Computed properties of MgCd4S2Se3 (Imm2)

The starting structure is that of CdSe (F-43m), with 1/5 of the Cd replaced by Mg and 2/5 of the Se replaced by S in one ordered arrangement.

Structure relaxed by r2SCAN in our DFT code. Also run on that structure: the hybrid HSE06 (our DFT code). Relaxed separately: PBEsol (our DFT code).

Computing times, on virtual CPUs of a shared Intel Xeon server
Method | k-points | One run
r2SCAN (our DFT code) | 6×6×6 | 2.8 min on 2 CPUs
PBEsol (our DFT code) | 6×6×6 | 4.3 min on 1 CPU
LAK (VASP) | 6×6×6 | not given
TM (VASP) | 6×6×6 | not given
HSE06 (our DFT code) | 3×3×3 | 98 s on 2 CPUs
r2SCAN0 (VASP) | 3×3×3 | not given
One run is the wall time to compute the 10-atom cell from scratch, at fixed geometry with those k-points, plus any analysis of its bands, orbitals and charges, which differs between methods.

The formation energy's elemental references include the S8 molecule.

data_MgCd4S2Se3
_symmetry_space_group_name_H-M 'Imm2'
_symmetry_Int_Tables_number 44
_cell_length_a 4.238
_cell_length_b 4.247
_cell_length_c 29.838
_cell_angle_alpha 90
_cell_angle_beta 90
_cell_angle_gamma 90
loop_
_atom_site_label
_atom_site_fract_x
_atom_site_fract_y
_atom_site_fract_z
Mg1 0 0 0.5979
S1 0 0.5 0.0549
S2 0 0.5 0.2472
Se1 0.5 0 0.1463
Se2 0.5 0 0.348
Se3 0 0.5 0.4538
Cd1 0 0 0.0067
Cd2 0 0 0.1992
Cd3 0 0 0.7951
Cd4 0 0 0.4009

Mg has 2 S at 2.48 and 2 Se at 2.57 Å.

Property | Method and value
Band gap (eV) | r2SCAN gives 1.49, HSE06 gives 1.97, PBEsol gives 0.94
Formation energy (eV/atom) | r2SCAN gives −0.935, PBEsol gives −0.734
Volume per atom (Å³) | r2SCAN gives 26.85, PBEsol gives 26.26
Mean static permittivity | r2SCAN gives 9.0
Harmonic-mean electron mass (m_e) | r2SCAN gives 0.148

In r2SCAN the gap is direct; the valence edge is mainly Se p. r2SCAN0 typically makes a semiconductor's gap 0.7 eV too wide. The hybrid r2SCAN0 in the program VASP disagrees on the band gap, giving 2.91 eV.

At 0 K, r2SCAN finds no imaginary vibration at the zone centre.